Na4AuNiO5 (Cmcm)

The starting structure is that of Na4AuCoO5 (Cmcm), with Co replaced by Ni.

VASP relaxed the atoms and the lattice in PBE+U, with PBE PAW potentials (O, Na_pv, Ni_pv, Au), a 520 eV cutoff, Gaussian smearing of 0.05 eV, U = 6.2 eV on Ni d and 5×5×2 k-points along the computed cell's own vectors. r2SCAN was run once at that geometry, with no U, from the same starting spins. The spins are collinear and spin–orbit coupling is left out, so no moment has an orbital part. An atom's moment is the part within a sphere round it, so the atoms' moments needn't add up to the cell's. In a test, such moments on V to Ni lay typically 0.2 to 0.4 μB from measured ordered moments. In a test, a search of spin orders like the one below ended with antiparallel spins for three in four known antiferromagnets, and with parallel ones for seven in eight ferromagnets.

Computing times, on virtual CPUs of a shared server
Method | k-points | Work | Runs | Total CPU time
PBE+U (VASP) | 5×5×2 | 1 cell of 22 atoms, relaxed | 12 | 5.1 h
r2SCAN (VASP) | 5×5×2 | 1 cell of 22 atoms, fixed geometry | 1 | 55 min
A total includes any relaxation, mostly from another method's geometry, and further runs for band edges, spin states, other properties or references, whose cells and meshes can differ.

The PBE+U formation energy is against the pure elements, each relaxed by the same method but with no U on Ni. It includes the fitted corrections of Wang et al. (2021) that the Materials Project uses: −0.687 eV for each O and −2.541 eV for each Ni. In a test on known compounds, such values lay typically 0.05 eV per atom from measured enthalpies, and over 0.18 in one case of ten. It doesn't show whether the crystal is stable against other compounds.

The crystal is orthorhombic (Cmcm). Its 22-atom cell in fractional coordinates:
a, b, c = 5.629, 5.629, 10.562 Å; α, β, γ = 90°, 90°, 62.34°
O 0.7083 0.0133 0.6158
O 0.9867 0.2917 0.8842
O 0.0133 0.7083 0.3842
O 0.0133 0.7083 0.1158
O 0.5704 0.4296 0.25
O 0.4296 0.5704 0.75
O 0.2917 0.9867 0.3842
O 0.9867 0.2917 0.6158
O 0.2917 0.9867 0.1158
O 0.7083 0.0133 0.8842
Na 0.0087 0.3627 0.25
Na 0.6373 0.9913 0.25
Na 0.6706 0.6706 0
Na 0.6706 0.6706 0.5
Na 0.3294 0.3294 0
Na 0.9913 0.6373 0.75
Na 0.3294 0.3294 0.5
Na 0.3627 0.0087 0.75
Ni 0.259 0.741 0.25
Ni 0.741 0.259 0.75
Au 0 0 0
Au 0 0 0.5

Spin moments in μB, in the same order of atoms:
PBE+U: −0.10 −0.10 0.10 0.10 0.39 −0.39 0.10 −0.10 0.10 −0.10 0.00 0.00 0.00 0.00 0.00 0.00 0.00 0.00 1.97 −1.97 0.00 0.00
r2SCAN: −0.12 −0.12 0.12 0.12 0.43 −0.43 0.12 −0.12 0.12 −0.12 0.00 0.00 0.00 0.00 0.00 0.00 0.00 0.00 1.88 −1.88 0.00 0.00

Net spin moment of the 22-atom cell: PBE+U gives 0.00 μB, r2SCAN gives 0.00 μB
Formation energy: PBE+U gives −1.333 eV/atom
Volume: PBE+U gives 13.48 Å³ per atom

In PBE+U the state given has antiparallel spins that cancel, and a gap at the computed k-points. Its spins started with sizes of 3 μB on Ni. The crystal was first relaxed from a start with parallel spins, and one other pattern of signs was then tried at that geometry. That lay 4 meV per atom of Ni below the first state, so it was relaxed in its turn and is the one given. The first had parallel spins, with a net moment of 6.00 μB for this cell. So small a difference leaves the true order open. The relaxation kept the symmetry of the atoms and their starting spins. Any distortions of under 0.02 Å were then averaged out.